Relaxed structures: Ta2NbVO10

Hydrostatic pressure was applied to Ta2NbVO10. The atoms and the lattice relaxed at each pressure.

Ta2NbVO10 (Pm), at 1.5 GPa, relaxed in r2SCAN (VASP):
{"group": "Pm", "cell": {"a": 3.907, "b": 3.771, "c": 12.675, "beta": 90.01}, "sites": [["Nb", "1b", 0.054, 0.5, 0.3611], ["O", "1a", 0.0004, 0, 0.3196], ["O", "1a", 0.0083, 0, 0.6761], ["O", "1a", 0.4762, 0, 0.8464], ["O", "1a", 0.4825, 0, 0.1496], ["O", "1a", 0.9848, 0, 0.9958], ["O", "1b", 0.0045, 0.5, 0.5112], ["O", "1b", 0.4986, 0.5, 0.6502], ["O", "1b", 0.5119, 0.5, 0.3608], ["O", "1b", 0.9909, 0.5, 0.8046], ["O", "1b", 0.995, 0.5, 0.188], ["Ta", "1a", 0.9468, 0, 0.8449], ["Ta", "1a", 0.9573, 0, 0.1444], ["V", "1b", 0.0887, 0.5, 0.6472]]}

Ta2NbVO10 (Pm), at 1.5 GPa, relaxed in PBE (VASP):
{"group": "Pm", "cell": {"a": 3.942, "b": 3.795, "c": 12.765, "beta": 90.01}, "sites": [["Nb", "1b", 0.0553, 0.5, 0.3609], ["O", "1a", 0.0005, 0, 0.3199], ["O", "1a", 0.0078, 0, 0.6764], ["O", "1a", 0.4781, 0, 0.8473], ["O", "1a", 0.4839, 0, 0.1489], ["O", "1a", 0.9856, 0, 0.9961], ["O", "1b", 0.0043, 0.5, 0.5107], ["O", "1b", 0.4961, 0.5, 0.6489], ["O", "1b", 0.5102, 0.5, 0.3616], ["O", "1b", 0.9913, 0.5, 0.8051], ["O", "1b", 0.9956, 0.5, 0.188], ["Ta", "1a", 0.9468, 0, 0.8451], ["Ta", "1a", 0.9561, 0, 0.1443], ["V", "1b", 0.0886, 0.5, 0.6466]]}

Ta2NbVO10 (Pm), at 3 GPa, relaxed in r2SCAN (VASP):
{"group": "Pm", "cell": {"a": 3.894, "b": 3.761, "c": 12.649, "beta": 90.02}, "sites": [["Nb", "1b", 0.0525, 0.5, 0.3613], ["O", "1a", 0.0088, 0, 0.6758], ["O", "1a", 0.475, 0, 0.8465], ["O", "1a", 0.4817, 0, 0.1497], ["O", "1a", 0.9843, 0, 0.9958], ["O", "1a", 0.9996, 0, 0.3197], ["O", "1b", 0.0042, 0.5, 0.5113], ["O", "1b", 0.5009, 0.5, 0.6503], ["O", "1b", 0.5123, 0.5, 0.3608], ["O", "1b", 0.9908, 0.5, 0.8045], ["O", "1b", 0.9946, 0.5, 0.1881], ["Ta", "1a", 0.9473, 0, 0.8448], ["Ta", "1a", 0.9586, 0, 0.1444], ["V", "1b", 0.0896, 0.5, 0.6472]]}

Ta2NbVO10 (Pm), at 3 GPa, relaxed in PBE (VASP):
{"group": "Pm", "cell": {"a": 3.926, "b": 3.785, "c": 12.738, "beta": 90.03}, "sites": [["Nb", "1b", 0.0537, 0.5, 0.3611], ["O", "1a", 0.0078, 0, 0.676], ["O", "1a", 0.4768, 0, 0.8474], ["O", "1a", 0.4828, 0, 0.149], ["O", "1a", 0.9851, 0, 0.996], ["O", "1a", 0.9999, 0, 0.3199], ["O", "1b", 0.0039, 0.5, 0.5108], ["O", "1b", 0.4981, 0.5, 0.6491], ["O", "1b", 0.5109, 0.5, 0.3617], ["O", "1b", 0.9912, 0.5, 0.805], ["O", "1b", 0.9952, 0.5, 0.1881], ["Ta", "1a", 0.9479, 0, 0.8451], ["Ta", "1a", 0.9579, 0, 0.1443], ["V", "1b", 0.0888, 0.5, 0.6466]]}

Ta2NbVO10 (Pm), at 4.5 GPa, relaxed in r2SCAN (VASP):
{"group": "Pm", "cell": {"a": 3.882, "b": 3.752, "c": 12.625, "beta": 90.04}, "sites": [["Nb", "1b", 0.0513, 0.5, 0.3614], ["O", "1a", 0.0087, 0, 0.6754], ["O", "1a", 0.4739, 0, 0.8465], ["O", "1a", 0.4811, 0, 0.1499], ["O", "1a", 0.9841, 0, 0.9957], ["O", "1a", 0.9991, 0, 0.3196], ["O", "1b", 0.0037, 0.5, 0.5113], ["O", "1b", 0.5024, 0.5, 0.6504], ["O", "1b", 0.5129, 0.5, 0.3609], ["O", "1b", 0.9907, 0.5, 0.8044], ["O", "1b", 0.9944, 0.5, 0.1881], ["Ta", "1a", 0.9478, 0, 0.8448], ["Ta", "1a", 0.9601, 0, 0.1444], ["V", "1b", 0.0897, 0.5, 0.6472]]}

Ta2NbVO10 (Pm), at 4.5 GPa, relaxed in PBE (VASP):
{"group": "Pm", "cell": {"a": 3.912, "b": 3.775, "c": 12.71, "beta": 90.04}, "sites": [["Nb", "1b", 0.0523, 0.5, 0.3612], ["O", "1a", 0.0079, 0, 0.6756], ["O", "1a", 0.4756, 0, 0.8474], ["O", "1a", 0.4819, 0, 0.1492], ["O", "1a", 0.9847, 0, 0.9959], ["O", "1a", 0.9993, 0, 0.3199], ["O", "1b", 0.0035, 0.5, 0.5109], ["O", "1b", 0.5, 0.5, 0.6492], ["O", "1b", 0.5116, 0.5, 0.3617], ["O", "1b", 0.9911, 0.5, 0.8048], ["O", "1b", 0.9948, 0.5, 0.1882], ["Ta", "1a", 0.9487, 0, 0.845], ["Ta", "1a", 0.9594, 0, 0.1443], ["V", "1b", 0.0892, 0.5, 0.6467]]}
